Relaxed structures: Au12Ag3Zn

One point defect at a time was put into Au12Ag3Zn: Ag vacancy (site 1 of 2); Au vacancy (site 1 of 5). The perfect cell has 32 atoms. Its lattice was held, and the atoms relaxed.

Au12Ag3Zn (P4/mmm), relaxed in r2SCAN:
{"group": "P4/mmm", "cell": {"a": 4.123, "c": 16.241}, "sites": [["Ag", "1a", 0, 0, 0], ["Ag", "2g", 0, 0, 0.2516], ["Au", "1c", 0.5, 0.5, 0], ["Au", "1d", 0.5, 0.5, 0.5], ["Au", "2h", 0.5, 0.5, 0.2525], ["Au", "4i", 0, 0.5, 0.1261], ["Au", "4i", 0, 0.5, 0.3794], ["Zn", "1b", 0, 0, 0.5]]}

Au12Ag3Zn (P4/mmm), relaxed in PBEsol:
{"group": "P4/mmm", "cell": {"a": 4.06, "c": 16.239}, "sites": [["Ag", "1a", 0, 0, 0], ["Ag", "2g", 0, 0, 0.2512], ["Au", "1c", 0.5, 0.5, 0], ["Au", "1d", 0.5, 0.5, 0.5], ["Au", "2h", 0.5, 0.5, 0.2522], ["Au", "4i", 0, 0.5, 0.1259], ["Au", "4i", 0, 0.5, 0.3787], ["Zn", "1b", 0, 0, 0.5]]}

Au12Ag3Zn (P4/mmm), relaxed in r2SCAN+SOC:
{"group": "P4/mmm", "cell": {"a": 4.094, "c": 16.326}, "sites": [["Ag", "1a", 0, 0, 0], ["Ag", "2g", 0, 0, 0.2517], ["Au", "1c", 0.5, 0.5, 0], ["Au", "1d", 0.5, 0.5, 0.5], ["Au", "2h", 0.5, 0.5, 0.2526], ["Au", "4i", 0, 0.5, 0.1261], ["Au", "4i", 0, 0.5, 0.3794], ["Zn", "1b", 0, 0, 0.5]]}

A neutral Ag vacancy (site 1 of 2) in Au12Ag3Zn (P4/mmm), 32-atom cell, relaxed in r2SCAN:
{"group": "I4/mmm", "cell": {"a": 5.831, "c": 32.483}, "sites": [["Ag", "2b", 0, 0, 0.5], ["Ag", "4e", 0, 0, 0.1252], ["Ag", "4e", 0, 0, 0.3757], ["Au", "4c", 0, 0.5, 0], ["Au", "4d", 0, 0.5, 0.25], ["Au", "8g", 0, 0.5, 0.1247], ["Au", "16m", 0.2455, 0.2455, 0.0611], ["Au", "16m", 0.2494, 0.2494, 0.311], ["Zn", "4e", 0, 0, 0.2497]]}

A neutral Ag vacancy (site 1 of 2) in Au12Ag3Zn (P4/mmm), 32-atom cell, relaxed in PBEsol:
{"group": "I4/mmm", "cell": {"a": 5.742, "c": 32.478}, "sites": [["Ag", "2b", 0, 0, 0.5], ["Ag", "4e", 0, 0, 0.1248], ["Ag", "4e", 0, 0, 0.3756], ["Au", "4c", 0, 0.5, 0], ["Au", "4d", 0, 0.5, 0.25], ["Au", "8g", 0, 0.5, 0.1247], ["Au", "16m", 0.2464, 0.2464, 0.0611], ["Au", "16m", 0.2497, 0.2497, 0.3113], ["Zn", "4e", 0, 0, 0.2499]]}

A neutral Au vacancy (site 1 of 5) in Au12Ag3Zn (P4/mmm), 32-atom cell, relaxed in r2SCAN:
{"group": "I4/mmm", "cell": {"a": 5.831, "c": 32.483}, "sites": [["Ag", "4c", 0, 0.5, 0], ["Ag", "8g", 0, 0.5, 0.1246], ["Au", "2b", 0, 0, 0.5], ["Au", "4e", 0, 0, 0.125], ["Au", "4e", 0, 0, 0.25], ["Au", "4e", 0, 0, 0.3733], ["Au", "16m", 0.247, 0.247, 0.0616], ["Au", "16m", 0.2494, 0.2494, 0.1893], ["Zn", "4d", 0, 0.5, 0.25]]}

A neutral Au vacancy (site 1 of 5) in Au12Ag3Zn (P4/mmm), 32-atom cell, relaxed in PBEsol:
{"group": "I4/mmm", "cell": {"a": 5.742, "c": 32.478}, "sites": [["Ag", "4c", 0, 0.5, 0], ["Ag", "8g", 0, 0.5, 0.1244], ["Au", "2b", 0, 0, 0.5], ["Au", "4e", 0, 0, 0.125], ["Au", "4e", 0, 0, 0.25], ["Au", "4e", 0, 0, 0.3737], ["Au", "16m", 0.2474, 0.2474, 0.0616], ["Au", "16m", 0.2496, 0.2496, 0.189], ["Zn", "4d", 0, 0.5, 0.25]]}

A neutral Au vacancy (site 1 of 5) in Au12Ag3Zn (P4/mmm), 32-atom cell, relaxed in r2SCAN+SOC:
{"group": "I4/mmm", "cell": {"a": 5.789, "c": 32.651}, "sites": [["Ag", "4c", 0, 0.5, 0], ["Ag", "8g", 0, 0.5, 0.1247], ["Au", "2b", 0, 0, 0.5], ["Au", "4e", 0, 0, 0.1249], ["Au", "4e", 0, 0, 0.2501], ["Au", "4e", 0, 0, 0.3732], ["Au", "16m", 0.2474, 0.2474, 0.0618], ["Au", "16m", 0.2494, 0.2494, 0.1894], ["Zn", "4d", 0, 0.5, 0.25]]}
